Relaxed structures: HfZrTiO6

In HfZrTiO6, every Ti atom was replaced by Si, Ge or Sn. Each began in the structure of HfZrTiO6, and the atoms and the lattice relaxed within its symmetry.

HfZrTiO6 (P3m1), unstable to distortion according to a learned potential, relaxed in r2SCAN (VASP):
{"group": "P3m1", "cell": {"a": 3.541, "c": 8.538}, "sites": [["Hf", "1a", 0, 0, 0.0088], ["O", "1a", 0, 0, 0.2591], ["O", "1a", 0, 0, 0.749], ["O", "1b", "1/3", "2/3", 0.0947], ["O", "1b", "1/3", "2/3", 0.5706], ["O", "1c", "2/3", "1/3", 0.4042], ["O", "1c", "2/3", "1/3", 0.9239], ["Ti", "1b", "1/3", "2/3", 0.3311], ["Zr", "1c", "2/3", "1/3", 0.6585]]}

HfZrSiO6 (P3m1), unstable to distortion according to a learned potential, relaxed in r2SCAN (VASP):
{"group": "P3m1", "cell": {"a": 3.562, "c": 8.085}, "sites": [["Hf", "1a", 0, 0, 0.0207], ["O", "1a", 0, 0, 0.275], ["O", "1a", 0, 0, 0.7394], ["O", "1b", "1/3", "2/3", 0.1163], ["O", "1b", "1/3", "2/3", 0.5476], ["O", "1c", "2/3", "1/3", 0.3899], ["O", "1c", "2/3", "1/3", 0.9334], ["Si", "1b", "1/3", "2/3", 0.3317], ["Zr", "1c", "2/3", "1/3", 0.646]]}

HfZrGeO6 (P3m1), unstable to distortion according to a learned potential, relaxed in r2SCAN (VASP):
{"group": "P3m1", "cell": {"a": 3.538, "c": 8.503}, "sites": [["Ge", "1b", "1/3", "2/3", 0.3315], ["Hf", "1a", 0, 0, 0.0114], ["O", "1a", 0, 0, 0.2617], ["O", "1a", 0, 0, 0.7469], ["O", "1b", "1/3", "2/3", 0.1012], ["O", "1b", "1/3", "2/3", 0.5635], ["O", "1c", "2/3", "1/3", 0.4023], ["O", "1c", "2/3", "1/3", 0.9255], ["Zr", "1c", "2/3", "1/3", 0.6561]]}

HfZrSnO6 (P3m1), unstable to distortion according to a learned potential, relaxed in r2SCAN (VASP):
{"group": "P3m1", "cell": {"a": 3.554, "c": 8.936}, "sites": [["Hf", "1a", 0, 0, 0.9993], ["O", "1a", 0, 0, 0.2472], ["O", "1a", 0, 0, 0.7545], ["O", "1b", "1/3", "2/3", 0.0822], ["O", "1b", "1/3", "2/3", 0.5829], ["O", "1c", "2/3", "1/3", 0.4159], ["O", "1c", "2/3", "1/3", 0.9176], ["Sn", "1b", "1/3", "2/3", 0.3314], ["Zr", "1c", "2/3", "1/3", 0.669]]}

HfZrSnO6 (P3m1), unstable to distortion according to a learned potential, relaxed in PBEsol (VASP):
{"group": "P3m1", "cell": {"a": 3.54, "c": 8.962}, "sites": [["Hf", "1a", 0, 0, 0.998], ["O", "1a", 0, 0, 0.2461], ["O", "1a", 0, 0, 0.755], ["O", "1b", "1/3", "2/3", 0.0808], ["O", "1b", "1/3", "2/3", 0.5845], ["O", "1c", "2/3", "1/3", 0.4175], ["O", "1c", "2/3", "1/3", 0.9164], ["Sn", "1b", "1/3", "2/3", 0.3316], ["Zr", "1c", "2/3", "1/3", 0.67]]}

HfZrSiO6 (P3m1), held on the lattice of HfZrTiO6, relaxed in r2SCAN (VASP):
{"group": "P3m1", "cell": {"a": 3.541, "c": 8.538}, "sites": [["Hf", "1a", 0, 0, 0.0264], ["O", "1a", 0, 0, 0.2707], ["O", "1a", 0, 0, 0.735], ["O", "1b", "1/3", "2/3", 0.1223], ["O", "1b", "1/3", "2/3", 0.5419], ["O", "1c", "2/3", "1/3", 0.3936], ["O", "1c", "2/3", "1/3", 0.9376], ["Si", "1b", "1/3", "2/3", 0.3317], ["Zr", "1c", "2/3", "1/3", 0.6408]]}
